Relaxed structures: Pb2ZrTiO6

In Pb2ZrTiO6, every Pb atom was replaced by Sr or Sn. Each began in the structure of Pb2ZrTiO6, and the atoms and the lattice relaxed within its symmetry.

Pb2ZrTiO6 (P4mm), relaxed in revPBE (GPAW) (doubtful: it relaxed to a cell whose proportions differ from the given one's by over 8%):
{"group": "P4mm", "cell": {"a": 3.959, "c": 9.772}, "sites": [["O", "1b", 0.5, 0.5, 0.4946], ["O", "1b", 0.5, 0.5, 0.9755], ["O", "2c", 0, 0.5, 0.2301], ["O", "2c", 0, 0.5, 0.7492], ["Pb", "1a", 0, 0, 0.071], ["Pb", "1a", 0, 0, 0.5935], ["Ti", "1b", 0.5, 0.5, 0.7973], ["Zr", "1b", 0.5, 0.5, 0.2996]]}

Pb2ZrTiO6 (P4mm), relaxed in SCAN (VASP):
{"group": "P4mm", "cell": {"a": 4.006, "c": 8.472}, "sites": [["O", "1b", 0.5, 0.5, 0.522], ["O", "1b", 0.5, 0.5, 0.9926], ["O", "2c", 0, 0.5, 0.2335], ["O", "2c", 0, 0.5, 0.7536], ["Pb", "1a", 0, 0, 0.0488], ["Pb", "1a", 0, 0, 0.579], ["Ti", "1b", 0.5, 0.5, 0.7834], ["Zr", "1b", 0.5, 0.5, 0.2902]]}

Pb2ZrTiO6 (P4mm), relaxed in LDA+U (SIESTA) (doubtful: it relaxed to a cell whose proportions differ from the given one's by over 8%):
{"group": "P4mm", "cell": {"a": 3.997, "c": 8.201}, "sites": [["O", "1b", 0.5, 0.5, 0.0022], ["O", "1b", 0.5, 0.5, 0.527], ["O", "2c", 0, 0.5, 0.2372], ["O", "2c", 0, 0.5, 0.7584], ["Pb", "1a", 0, 0, 0.0376], ["Pb", "1a", 0, 0, 0.5675], ["Ti", "1b", 0.5, 0.5, 0.7812], ["Zr", "1b", 0.5, 0.5, 0.2835]]}

Sr2ZrTiO6 (P4mm), unstable to distortion according to a learned potential, relaxed in SCAN (VASP):
{"group": "P4mm", "cell": {"a": 4.031, "c": 8.096}, "sites": [["O", "1b", 0.5, 0.5, 0.004], ["O", "1b", 0.5, 0.5, 0.5281], ["O", "2c", 0, 0.5, 0.2514], ["O", "2c", 0, 0.5, 0.7661], ["Sr", "1a", 0, 0, 0.0195], ["Sr", "1a", 0, 0, 0.5505], ["Ti", "1b", 0.5, 0.5, 0.7768], ["Zr", "1b", 0.5, 0.5, 0.2764]]}

Sn2ZrTiO6 (P4mm), unstable to distortion according to a learned potential, relaxed in PBE (VASP) (doubtful):
{"group": "P4mm", "cell": {"a": 3.937, "c": 9.211}, "sites": [["O", "1b", 0.5, 0.5, 0.5109], ["O", "1b", 0.5, 0.5, 0.9792], ["O", "2c", 0, 0.5, 0.2269], ["O", "2c", 0, 0.5, 0.7419], ["Sn", "1a", 0, 0, 0.0729], ["Sn", "1a", 0, 0, 0.5949], ["Ti", "1b", 0.5, 0.5, 0.791], ["Zr", "1b", 0.5, 0.5, 0.3038]]}

Sn2ZrTiO6 (P4mm), unstable to distortion according to a learned potential, relaxed in revPBE (GPAW):
{"group": "P4mm", "cell": {"a": 3.939, "c": 9.641}, "sites": [["O", "1b", 0.5, 0.5, 0.4996], ["O", "1b", 0.5, 0.5, 0.9733], ["O", "2c", 0, 0.5, 0.2277], ["O", "2c", 0, 0.5, 0.7403], ["Sn", "1a", 0, 0, 0.0822], ["Sn", "1a", 0, 0, 0.5999], ["Ti", "1b", 0.5, 0.5, 0.7944], ["Zr", "1b", 0.5, 0.5, 0.3048]]}

Sn2ZrTiO6 (P4mm), unstable to distortion according to a learned potential, relaxed in SCAN (VASP):
{"group": "P4mm", "cell": {"a": 3.928, "c": 8.776}, "sites": [["O", "1b", 0.5, 0.5, 0.5187], ["O", "1b", 0.5, 0.5, 0.9875], ["O", "2c", 0, 0.5, 0.2242], ["O", "2c", 0, 0.5, 0.7436], ["Sn", "1a", 0, 0, 0.0652], ["Sn", "1a", 0, 0, 0.5931], ["Ti", "1b", 0.5, 0.5, 0.7898], ["Zr", "1b", 0.5, 0.5, 0.3003]]}

Sn2ZrTiO6 (P4mm), unstable to distortion according to a learned potential, relaxed in LDA+U (SIESTA) (doubtful: it relaxed to a cell whose proportions differ from the given one's by over 8%):
{"group": "P4mm", "cell": {"a": 3.943, "c": 8.37}, "sites": [["O", "1b", 0.5, 0.5, 0.5256], ["O", "1b", 0.5, 0.5, 0.9978], ["O", "2c", 0, 0.5, 0.2266], ["O", "2c", 0, 0.5, 0.7481], ["Sn", "1a", 0, 0, 0.0552], ["Sn", "1a", 0, 0, 0.5842], ["Ti", "1b", 0.5, 0.5, 0.7854], ["Zr", "1b", 0.5, 0.5, 0.2927]]}

Sn2ZrTiO6 (P4mm), held on the lattice of Pb2ZrTiO6, relaxed in PBE (VASP) (doubtful):
{"group": "P4mm", "cell": {"a": 4.002, "c": 8.911}, "sites": [["O", "1b", 0.5, 0.5, 0.5137], ["O", "1b", 0.5, 0.5, 0.9826], ["O", "2c", 0, 0.5, 0.2272], ["O", "2c", 0, 0.5, 0.7434], ["Sn", "1a", 0, 0, 0.0706], ["Sn", "1a", 0, 0, 0.595], ["Ti", "1b", 0.5, 0.5, 0.7876], ["Zr", "1b", 0.5, 0.5, 0.2992]]}

Sn2ZrTiO6 (P4mm), held on the lattice of Pb2ZrTiO6, relaxed in SCAN (VASP):
{"group": "P4mm", "cell": {"a": 4.003, "c": 8.488}, "sites": [["O", "1b", 0.5, 0.5, 0.5211], ["O", "1b", 0.5, 0.5, 0.9893], ["O", "2c", 0, 0.5, 0.2272], ["O", "2c", 0, 0.5, 0.7438], ["Sn", "1a", 0, 0, 0.0669], ["Sn", "1a", 0, 0, 0.5922], ["Ti", "1b", 0.5, 0.5, 0.7837], ["Zr", "1b", 0.5, 0.5, 0.2951]]}
